WAlSeS3 (Amm2)

This crystal was derived from WAlO4 (Cmmm) by replacing O by S, then replacing 25% of the S by Se in an ordered pattern.

How was it computed?
r2SCAN: meta-GGA DFT, gave the structure
HSE06: hybrid DFT, relaxed for itself
PBEsol: plane-wave DFT, relaxed for itself

Computing times, on virtual CPUs of a shared AMD EPYC server
Method | k-points | One run
r2SCAN | 7×7×11 | 94 s on 1 CPU
PBEsol | 7×7×11 | 48 s on 1 CPU
HSE06 | 6×6×9 | 81 s on 4 CPUs
One run is the wall time to compute the 6-atom cell from scratch, at fixed geometry with those k-points, plus any analysis of its bands, orbitals and charges, which differs between methods.

A machine-learned potential finds that this structure, once disturbed, distorts and gains at least 83 meV per atom. The formation energy's elemental references include the S8 molecule. HSE06 tends to make a metal's bands too wide and its moments too large, so a GGA is often nearer to measurement. The density of states is a broadened average over interpolated bands, and can be 20% or more from the value at the Fermi level itself.

Where are the atoms?
{"space_group": "Amm2 (No. 38)", "abc_angstrom": [3.47, 8.293, 8.285], "angles": [90, 90, 90], "sites": [["Se", "2b", 0.5, 0, 0.1999], ["S", "2b", 0.5, 0, 0.8026], ["S", "4d", 0, 0.3036, 0.0175], ["Al", "2a", 0, 0, 0.9756], ["W", "2b", 0.5, 0, 0.4869]]}

What is known of its stability?
At 0 K, r2SCAN finds it unstable, with imaginary vibration at the zone centre (down to 40i cm⁻¹).

What does the calculation predict?
Formation energy (eV/atom): r2SCAN gives −0.605, HSE06 gives −0.496, PBEsol gives −0.526
Volume per atom (Å³): r2SCAN gives 19.87, HSE06 gives 19.75, PBEsol gives 19.33
Density of states within 0.4 eV of E_F (states/eV per atom): r2SCAN gives 0.31, HSE06 gives 0.19, PBEsol gives 0.38

It has no band gap in r2SCAN, and the states at the Fermi level are mainly W d and S p. It has none in HSE06 either.